Crystal record: Ga6AlInO12 (P1)

This crystal was built from Ga3AlO6 (Cm; itself made from Ga2O3 by substitution) by replacing 50% of the Al by In in an ordered pattern.

Method
Quantum ESPRESSO relaxed the cell in PBEsol, with PseudoDojo 0.4.1 norm-conserving PBEsol pseudopotentials, cutoffs of 80 Ry for the orbitals and 320 Ry for the density, and Gaussian smearing of 0.02 eV. That geometry also served for the hybrid HSE06@PBE (GPAW).

Computing times, on virtual CPUs of a shared server
Method | k-points | One run
PBEsol (Quantum ESPRESSO) | 4×4×4 | not given
r2SCAN+D3(BJ) (GPAW) | 4×4×4 | 21 min on 8 CPUs
HSE06@PBE (GPAW) | 2×2×2 | 2.2 min on 4 CPUs
One run is the wall time to compute the 20-atom cell from scratch, at fixed geometry with those k-points, plus any analysis of its bands, orbitals and charges, which differs between methods.

Structure
Triclinic, P1 (No. 1), with a = 6.166 Å, b = 6.325 Å, c = 6.635 Å, α = 95.5°, β = 117.6°, γ = 104.1°
O (0.406, 0.004, 0.256), (0.853, 0.997, 0.261), (0.127, 0.009, 0.746), (0.623, 0.006, 0.745), (0.365, 0.339, 0.561), (0.869, 0.349, 0.565), (0.141, 0.645, 0.457), (0.617, 0.655, 0.420), (0.371, 0.677, 0.903), (0.847, 0.658, 0.864), (0.130, 0.317, 0.109), (0.646, 0.345, 0.110)
In (0.059, 0.821, 0.204)
Al (0.555, 0.819, 0.204)
Ga (0.984, 0.314, 0.318), (0.490, 0.325, 0.312), (0.509, 0.677, 0.683), (0.022, 0.681, 0.689), (0.448, 0.184, 0.800), (0.939, 0.179, 0.791)

Properties
Property | PBEsol | HSE06@PBE
Band gap (eV) | 2.15 | 3.91
Formation energy (eV/atom) | −1.991 | n/a
Volume per atom (Å³) | 10.79 | n/a

In PBEsol the gap is indirect; the valence edge is mainly O p; the conduction edge is mainly Ga s and O s. The tight-binding model GFN1-xTB has no result, as it relaxes the crystal to another structure.

Stability
At 0 K, the machine-learned potential MACE-MPA-0 finds no imaginary vibration at the zone centre.